Relaxed structures: TiVGe2Si2

One point defect at a time was put into TiVGe2Si2: Ge-on-Ti antisite; V vacancy; Ge vacancy. The perfect cell has 36 atoms. Its lattice was held, and the atoms relaxed.

TiVGe2Si2 (F222), relaxed in r2SCAN:
{"group": "F222", "cell": {"a": 4.786, "b": 8.293, "c": 8.549}, "sites": [["Ge", "8i", 0.25, 0.086, 0.25], ["Si", "8f", 0, 0.1617, 0], ["Ti", "4b", 0, 0, 0.5], ["V", "4d", 0.25, 0.25, 0.75]]}

A neutral Ge-on-Ti antisite in TiVGe2Si2 (F222), 36-atom cell, relaxed in r2SCAN:
{"group": "C222", "cell": {"a": 8.549, "b": 14.359, "c": 8.293}, "sites": [["Ge", "2c", 0, 0.5, 0.5], ["Ge", "4k", 0.25, 0.25, 0.0854], ["Ge", "4k", 0.25, 0.25, 0.416], ["Ge", "8l", 0.2478, 0.0834, 0.5854], ["Ge", "8l", 0.2494, 0.0833, 0.912], ["Si", "4i", 0, 0, 0.3398], ["Si", "4j", 0, 0.5, 0.151], ["Si", "8l", 0.0015, 0.3285, 0.3255], ["Si", "8l", 0.0022, 0.1654, 0.1628], ["Ti", "2a", 0, 0, 0], ["Ti", "4g", 0, 0.3337, 0], ["Ti", "4h", 0, 0.1678, 0.5], ["V", "4k", 0.25, 0.25, 0.7502], ["V", "8l", 0.2484, 0.0839, 0.2478]]}

A neutral Ge-on-Ti antisite in TiVGe2Si2 (F222), 36-atom cell, relaxed in PBEsol:
{"group": "C222", "cell": {"a": 8.531, "b": 14.303, "c": 8.226}, "sites": [["Ge", "2c", 0, 0.5, 0.5], ["Ge", "4k", 0.25, 0.25, 0.0844], ["Ge", "4k", 0.25, 0.25, 0.4171], ["Ge", "8l", 0.2474, 0.0836, 0.5849], ["Ge", "8l", 0.2496, 0.0834, 0.9137], ["Si", "4i", 0, 0, 0.3384], ["Si", "4j", 0, 0.5, 0.1533], ["Si", "8l", 0.0012, 0.3287, 0.3255], ["Si", "8l", 0.0019, 0.1654, 0.1643], ["Ti", "2a", 0, 0, 0], ["Ti", "4g", 0, 0.3336, 0], ["Ti", "4h", 0, 0.1678, 0.5], ["V", "4k", 0.25, 0.25, 0.7503], ["V", "8l", 0.2488, 0.0838, 0.2482]]}

A neutral V vacancy in TiVGe2Si2 (F222), 36-atom cell, relaxed in r2SCAN:
{"group": "C222", "cell": {"a": 8.549, "b": 14.359, "c": 8.293}, "sites": [["Ge", "4i", 0, 0, 0.3379], ["Ge", "4j", 0, 0.5, 0.1648], ["Ge", "8l", 0.0002, 0.1645, 0.8356], ["Ge", "8l", 0.0009, 0.3325, 0.3329], ["Si", "4k", 0.25, 0.25, 0.5881], ["Si", "4k", 0.25, 0.25, 0.912], ["Si", "8l", 0.2485, 0.0837, 0.4132], ["Si", "8l", 0.249, 0.0781, 0.0749], ["Ti", "4k", 0.25, 0.25, 0.2451], ["Ti", "8l", 0.2483, 0.4161, 0.747], ["V", "2c", 0, 0.5, 0.5], ["V", "4g", 0, 0.3331, 0], ["V", "4h", 0, 0.1679, 0.5]]}

A neutral V vacancy in TiVGe2Si2 (F222), 36-atom cell, relaxed in PBEsol:
{"group": "C222", "cell": {"a": 8.531, "b": 14.303, "c": 8.226}, "sites": [["Ge", "4i", 0, 0, 0.3355], ["Ge", "4j", 0, 0.5, 0.1654], ["Ge", "8l", 0.0005, 0.1648, 0.8344], ["Ge", "8l", 0.0009, 0.3326, 0.3321], ["Si", "4k", 0.25, 0.25, 0.5862], ["Si", "4k", 0.25, 0.25, 0.9136], ["Si", "8l", 0.2482, 0.0783, 0.0749], ["Si", "8l", 0.2485, 0.0836, 0.4139], ["Ti", "4k", 0.25, 0.25, 0.2452], ["Ti", "8l", 0.2483, 0.4161, 0.747], ["V", "2c", 0, 0.5, 0.5], ["V", "4g", 0, 0.3332, 0], ["V", "4h", 0, 0.1681, 0.5]]}

A neutral Ge vacancy in TiVGe2Si2 (F222), 36-atom cell, relaxed in r2SCAN:
35
Lattice="0 -8.2931 0 -7.1794 0 4.2744 -7.1794 0 -4.2744" pbc="T T T"
Ti -7.169 -4.146 -4.251
Si -7.118 -6.971 -4.175
Ge -8.166 -0.55 -2.172
V -8.433 -6.175 -2.137
Ge -5.983 -5.098 -2.137
Ge -8.364 -3.417 -2.13
Ge -3.601 -3.417 -2.144
V -5.983 -2.183 -2.137
Ge -3.8 -0.55 -2.103
Si -4.848 -6.971 -0.099
Ti -11.977 -8.283 -0.021
Ti -7.168 -8.283 0.021
Si -9.573 -6.969 0
Si -11.977 -5.557 0.014
Si -7.168 -5.557 -0.014
Si -2.393 -5.523 0
Ti -9.573 -4.163 0
Ti -4.797 -4.146 -0.023
Si -11.955 -2.793 -0.003
Si -7.19 -2.793 0.003
Si -2.393 -2.776 0
Si -14.314 -1.336 0.021
Si -9.573 -1.312 0
Si -4.831 -1.336 -0.021
Ti -2.393 -0.032 0
Ge -3.594 -7.582 2.098
V -10.712 -6.175 2.137
V -5.983 -6.222 2.137
Ge -8.371 -4.849 2.146
Ge -3.595 -4.849 2.128
Ge -5.983 -3.439 2.137
V -8.376 -2.054 2.141
V -3.59 -2.054 2.133
Ge -5.983 -0.692 2.137
Ge -8.371 -7.582 2.176

A neutral Ge vacancy in TiVGe2Si2 (F222), 36-atom cell, relaxed in PBEsol:
35
Lattice="0 -8.2258 0 -7.1517 0 4.2657 -7.1517 0 -4.2657" pbc="T T T"
Si -7.086 -6.909 -4.16
Ti -7.141 -4.115 -4.243
Ge -8.132 -0.539 -2.168
V -8.399 -6.125 -2.13
Ge -5.96 -5.057 -2.133
Ge -8.328 -3.395 -2.127
Ge -3.592 -3.395 -2.139
V -5.96 -2.159 -2.133
Ge -3.787 -0.539 -2.098
Si -4.833 -6.909 -0.106
Ti -11.933 -8.214 -0.018
Ti -7.139 -8.214 0.018
Si -9.536 -6.899 0
Si -11.923 -5.51 0.008
Si -7.148 -5.51 -0.008
Si -2.384 -5.495 0
Ti -9.536 -4.122 0
Ti -4.779 -4.115 -0.022
Si -11.91 -2.757 -0.003
Si -7.162 -2.757 0.003
Si -2.384 -2.743 0
Si -14.264 -1.343 0.015
Si -9.536 -1.31 0
Si -4.807 -1.343 -0.015
Ti -2.384 -0.031 0
Ge -3.579 -7.532 2.095
V -5.96 -6.172 2.133
V -10.672 -6.125 2.13
Ge -8.342 -4.8 2.144
Ge -3.577 -4.8 2.122
Ge -5.96 -3.422 2.133
V -8.343 -2.042 2.137
V -3.577 -2.042 2.129
Ge -5.96 -0.677 2.133
Ge -8.34 -7.532 2.17
